Monoclinic Rh2CoRu5Ni4 from first principles

This crystal was built from IrCo3Ni2 (Amm2; itself made from Co by substitution) by replacing Ir by Rh, then replacing 83.3% of the Co by Ru in an ordered pattern.

r2SCAN: meta-GGA DFT (our DFT code), gave the structure
HSE06: hybrid DFT (our DFT code), at the r2SCAN geometry

Computing times, on virtual CPUs of a shared AMD EPYC server
Method | k-points | One run
r2SCAN (our DFT code) | 8×8×5 | 5.1 min on 2 CPUs
r2SCAN+rVV10 (our DFT code) | 8×8×5 | 3 min on 2 CPUs
HSE06 (our DFT code) | 8×8×5 | 8.3 min on 16 CPUs
HSEsol (our DFT code) | 8×8×5 | 7 min on 16 CPUs
One run is the wall time to compute the 12-atom cell from scratch, at fixed geometry with those k-points, plus any analysis of its bands, orbitals and charges, which differs between methods.

r2SCAN tends to overstate a metal's moments. HSE06 tends to make a metal's bands too wide and its moments too large, so a GGA is often nearer to measurement. The density of states is a broadened average over interpolated bands, and can be 20% or more from the value at the Fermi level itself. Bulk Rh2CoRu5Ni4 was computed with parallel spins. At its relaxed geometry under PBEsol, the lower of two antiparallel starts ends within 15 meV per magnetic atom, so the true order is left open. That test may not hold for r2SCAN, which finds much larger moments.

Property | Method and value
Formation energy (eV/atom) | r2SCAN gives 0.142
Spin moment per atom (μB) | r2SCAN gives 0.55, HSE06 gives 0.92
Volume per atom (Å³) | r2SCAN gives 12.53
Density of states within 0.4 eV of E_F (states/eV per atom) | r2SCAN gives 1.19, HSE06 gives 0.50

It has no band gap in r2SCAN, and the states at the Fermi level are mainly Ru d and Ni d. It has none in HSE06 or HSEsol either. PBEsol in our DFT code disagrees on the spin moment per atom, giving 0.19 μB. SOGGA in the program VASP disagrees on the spin moment per atom, giving 0.21 μB.

At 0 K, the machine-learned potential SevenNet-0 finds no imaginary vibration in a supercell of 48 atoms. In r2SCAN it is unstable against its elements.

data_Rh2CoRu5Ni4
_symmetry_space_group_name_H-M 'Cm'
_symmetry_Int_Tables_number 8
_cell_length_a 5.279
_cell_length_b 8.409
_cell_length_c 6.899
_cell_angle_alpha 90
_cell_angle_beta 101.03
_cell_angle_gamma 90
loop_
_atom_site_label
_atom_site_fract_x
_atom_site_fract_y
_atom_site_fract_z
Ru1 0.698 0 0.7848
Ru2 0.195 0 0.7877
Ru3 0.8626 0 0.4345
Ru4 0.3559 0 0.4385
Ru5 0.5287 0 0.1109
Co1 0.0272 0 0.1099
Ni1 0.474 0.2494 0.8969
Ni2 0.3034 0.2493 0.2139
Rh1 0.1389 0.2494 0.5561